Computed properties of Ba2CdZnO2S2 (P3m1)

The starting structure is a calculated one from the Open Quantum Materials Database.

Method
Structure relaxed by HSE06 in a DFT program. Relaxed separately: r2SCAN and the machine-learned potential SevenNet-0+D3(BJ).

Computing times, on virtual CPUs of a shared AMD EPYC server
Method | k-points | One run
HSE06 | 8×8×2 | 75 s on 2 CPUs
r2SCAN | 8×8×2 | 44 s on 1 CPU
r2SCAN+rVV10 | 8×8×2 | 20 s on 1 CPU
HISS | 4×4×1 | 37 s on 1 CPU
SevenNet-0+D3(BJ) | n/a | under 1 s on 1 CPU
One run is the wall time to compute the 8-atom cell from scratch, at fixed geometry with those k-points, plus any analysis of its bands, orbitals and charges, which differs between methods.

The formation energy's elemental references include the S8 molecule.

Structure
data_Ba2CdZnO2S2
_symmetry_space_group_name_H-M 'P3m1'
_symmetry_Int_Tables_number 156
_cell_length_a 4.13
_cell_length_b 4.13
_cell_length_c 12.334
_cell_angle_alpha 90
_cell_angle_beta 90
_cell_angle_gamma 120
loop_
_atom_site_label
_atom_site_fract_x
_atom_site_fract_y
_atom_site_fract_z
O1 0 0 0.932
O2 0 0 0.4487
S1 0.3333 0.6667 0.7162
S2 0.6667 0.3333 0.1972
Zn1 0 0 0.7791
Cd1 0 0 0.2764
Ba1 0.3333 0.6667 0.9995
Ba2 0.6667 0.3333 0.5168

Ba has 3 O at 2.53 Å; Zn has 1 O at 1.89 and 3 S at 2.51 Å; Cd has 1 O at 2.13 and 3 S at 2.58 Å.

Stability
At 0 K, PBEsol in a DFT program finds no imaginary vibration at the zone centre.

Properties
Property | HSE06 | r2SCAN | SevenNet-0+D3(BJ)
Band gap (eV) | 3.20 | 2.59 | n/a
Formation energy (eV/atom) | −1.836 | −1.946 | −1.794
Volume per atom (Å³) | 22.77 | 22.72 | 22.89
Bulk modulus (GPa) | n/a | n/a | 57
Harmonic-mean electron mass (m_e) | n/a | 0.278 | n/a
Harmonic-mean hole mass (m_e) | n/a | 0.74 | n/a

In HSE06 the gap is direct.